Relaxed structures: Au4In2Sb

Films of Au4In2Sb with (11-20) faces were cut to different thicknesses. Each has the bulk's composition, and bare surfaces. Indices refer to the conventional cell of the ordered crystal (R-3m). The in-plane lattice was held at the bulk's, and all atoms relaxed.

The (11-20) surface of Au4In2Sb (R-3m), 3.6 Å film, relaxed in PBEsol:
14
Lattice="13.3601 0.013 0 -0.9803 6.1716 0 0 0 14.8092" pbc="T T F"
Sb -0.49 3.086 5.927
Au 12.044 0.555 6.502
Au 0.336 5.63 6.502
In 3.02 1.622 6.897
In 9.36 4.562 6.897
Au 7.418 2.545 7.352
Au 4.961 3.639 7.352
Au 5.451 0.554 7.457
Au 6.928 5.631 7.457
In 9.85 1.477 7.912
In 2.53 4.708 7.912
Au 0.826 2.544 8.307
Au 11.553 3.64 8.307
Sb 0 0 8.883

The (11-20) surface of Au4In2Sb (R-3m), 3.6 Å film, relaxed in r2SCAN:
14
Lattice="12.7907 -0.1761 0 -1.0262 6.4604 0 0 0 14.8092" pbc="T T F"
Sb -0.513 3.23 5.931
Au 11.477 0.447 6.485
Au 0.287 5.838 6.485
In 2.847 1.684 6.638
In 8.918 4.6 6.638
Au 7.103 2.551 7.313
Au 4.662 3.733 7.313
Au 5.175 0.503 7.496
Au 6.59 5.781 7.496
In 9.431 1.37 8.171
In 2.334 4.915 8.171
Au 0.8 2.607 8.325
Au 10.964 3.677 8.325
Sb 0 0 8.878

The (11-20) surface of Au4In2Sb (R-3m), 5.4 Å film, relaxed in PBEsol:
21
Lattice="13.3601 0.013 0 -0.9803 6.1716 0 0 0 16.6183" pbc="T T F"
Sb -0.49 3.086 5.82
In 2.609 1.598 6.39
In 9.771 4.587 6.39
Au 11.302 1.039 6.673
Au 1.078 5.145 6.673
Au 4.742 3.125 6.877
Au 7.638 3.06 6.877
Sb 0 0 8.309
In 9.014 1.056 8.309
Au 6.045 1.155 8.309
Au 0.92 2.747 8.309
Au 11.459 3.438 8.309
Au 6.335 5.029 8.309
In 3.366 5.128 8.309
Au 4.742 3.125 9.742
Au 7.638 3.06 9.742
Au 11.302 1.039 9.945
Au 1.078 5.145 9.945
In 2.609 1.598 10.229
In 9.771 4.587 10.229
Sb -0.49 3.086 10.799

The (11-20) surface of Au4In2Sb (R-3m), 5.4 Å film, relaxed in r2SCAN:
21
Lattice="12.7907 -0.1761 0 -1.0262 6.4604 0 0 0 16.6183" pbc="T T F"
Sb -0.513 3.23 5.716
In 2.33 1.634 6.253
In 9.435 4.65 6.253
Au 10.852 0.873 6.565
Au 0.912 5.411 6.565
Au 4.453 3.145 6.874
Au 7.312 3.139 6.874
Sb 0 0 8.309
Au 5.763 1.094 8.309
In 8.653 1.065 8.309
Au 0.86 2.86 8.309
Au 10.904 3.424 8.309
In 3.111 5.219 8.309
Au 6.001 5.191 8.309
Au 4.453 3.145 9.744
Au 7.312 3.139 9.744
Au 10.852 0.873 10.054
Au 0.912 5.411 10.054
In 2.33 1.634 10.366
In 9.435 4.65 10.366
Sb -0.513 3.23 10.902

The (11-20) surface of Au4In2Sb (R-3m), 7.2 Å film, relaxed in PBEsol:
28
Lattice="13.3601 0.013 0 -0.9803 6.1716 0 0 0 18.4275" pbc="T T F"
Au 11.455 0.766 6.21
Au 0.925 5.419 6.21
Sb -0.49 3.086 6.26
In 3.292 1.546 6.458
In 9.088 4.639 6.458
Au 7.55 2.747 7.68
Au 4.83 3.438 7.68
Au 5.613 0.818 7.909
Au 6.766 5.367 7.909
Sb 0 0 8.039
In 9.625 1.177 8.318
Au 1.313 2.553 8.25
Au 11.067 3.632 8.25
In 2.755 5.007 8.318
In 3.245 1.922 10.11
In 9.135 4.263 10.11
Au 11.557 0.546 10.177
Au 0.822 5.639 10.177
Sb -0.49 3.086 10.388
Au 7.257 2.281 10.519
Au 5.123 3.904 10.519
Au 5.32 0.352 10.748
Au 7.06 5.833 10.748
In 9.578 1.553 11.969
In 2.802 4.632 11.969
Sb 0 0 12.168
Au 1.415 2.333 12.217
Au 10.964 3.852 12.217

The (11-20) surface of Au4In2Sb (R-3m), 7.2 Å film, relaxed in r2SCAN:
28
Lattice="12.7907 -0.1761 0 -1.0262 6.4604 0 0 0 18.4275" pbc="T T F"
Au 11.131 0.567 6.178
In 3.179 1.535 6.152
Sb -0.513 3.23 6.239
In 8.586 4.749 6.152
Au 0.634 5.717 6.178
Au 5.493 0.886 7.703
Au 6.271 5.398 7.703
Au 7.358 2.927 7.876
Au 4.406 3.358 7.876
Au 1.413 2.651 8.139
Au 10.352 3.633 8.139
In 9.171 0.963 8.151
In 2.593 5.322 8.151
Sb 0 0 8.269
Sb -0.513 3.23 10.158
Au 10.865 0.403 10.288
In 3.106 2.091 10.277
In 8.658 4.193 10.277
Au 0.9 5.882 10.288
Au 4.919 0.127 10.551
Au 6.845 6.157 10.551
Au 6.785 2.168 10.724
Au 4.98 4.116 10.724
Sb 0 0 12.189
Au 1.147 2.487 12.25
Au 10.618 3.797 12.25
In 9.099 1.519 12.275
In 2.666 4.765 12.275

The (11-20) surface of Au4In2Sb (R-3m), 9.0 Å film, relaxed in PBEsol:
35
Lattice="13.3601 0.013 0 -0.9803 6.1716 0 0 0 20.2366" pbc="T T F"
Au 11.625 0.65 6.246
Au 0.755 5.535 6.246
In 3.39 1.496 6.419
In 8.99 4.689 6.419
Sb -0.49 3.086 6.702
Au 7.53 2.746 7.649
Au 4.85 3.438 7.649
Au 5.537 0.762 8.086
Au 6.843 5.423 8.086
In 9.722 1.264 8.22
In 2.657 4.921 8.22
Sb 0 0 8.286
Au 1.574 2.388 8.429
Au 10.806 3.797 8.429
Au 2.155 0.043 10.118
Au 7.408 1.337 10.118
In 4.008 2.143 10.118
Sb -0.49 3.086 10.118
In 8.372 4.042 10.118
Au 4.971 4.847 10.118
Au 10.225 6.142 10.118
Au 1.574 2.388 11.807
Au 10.806 3.797 11.807
Sb 0 0 11.95
In 9.722 1.264 12.016
In 2.657 4.921 12.016
Au 5.537 0.762 12.151
Au 6.843 5.423 12.151
Au 7.53 2.746 12.588
Au 4.85 3.438 12.588
Sb -0.49 3.086 13.534
In 3.39 1.496 13.818
In 8.99 4.689 13.818
Au 11.625 0.65 13.991
Au 0.755 5.535 13.991
